Computed properties of CoSbS2Te2 (P-6m2)

CoSbS2Te2 was derived from FeNbS2Te2 (P-6m2; itself made from WTe2 by substitution) by replacing Nb by Sb, then replacing Fe by Co.

GPAW relaxed the cell in PBEsol, with GPAW's PBE PAW data sets, plane waves to 650 eV, Gaussian smearing of 0.1 eV. A copy was also relaxed with the machine-learned potential PET-OMat-S.

Computing times, on virtual CPUs of a shared server
Method | k-points | One run
PBEsol (GPAW) | 14×14×3 | 2.7 min on 2 CPUs
r2SCAN (VASP) | 14×14×3 | not given
PET-OMat-S | n/a | under 1 s on 1 CPU
One run is the wall time to compute the 6-atom cell from scratch, at fixed geometry with those k-points, plus any analysis of its bands, orbitals and charges, which differs between methods.

A machine-learned potential finds that this structure, once disturbed, distorts and gains at least 100 meV per atom. The density of states is a broadened average over interpolated bands, and can be 20% or more from the value at the Fermi level itself. The properties listed below are for a state with no moment on Co. The formation energy's elemental references include the S8 molecule.

The crystal is hexagonal (P-6m2). Its primitive cell in POSCAR format:
CoSbS2Te2
1.0
3.3997 0 0
-1.6998 2.9442 0
0 0 12.7209
S Co Sb Te
2 1 1 2
Direct
0 0 0.5903
0 0 0.4097
0.3333 0.6667 0.5
0 0 0
0.3333 0.6667 0.8126
0.3333 0.6667 0.1874

At 0 K, PET-OMat-S finds a vibration that is very soft or unstable.

Property | PBEsol | PET-OMat-S
Formation energy (eV/atom) | 0.001 | 0.068
Volume per atom (Å³) | 21.22 | 24.99
Density of states at E_F (states/eV per atom) | 0.56 | n/a

It has no band gap in PBEsol, and the states at the Fermi level are mainly Co d and Te p.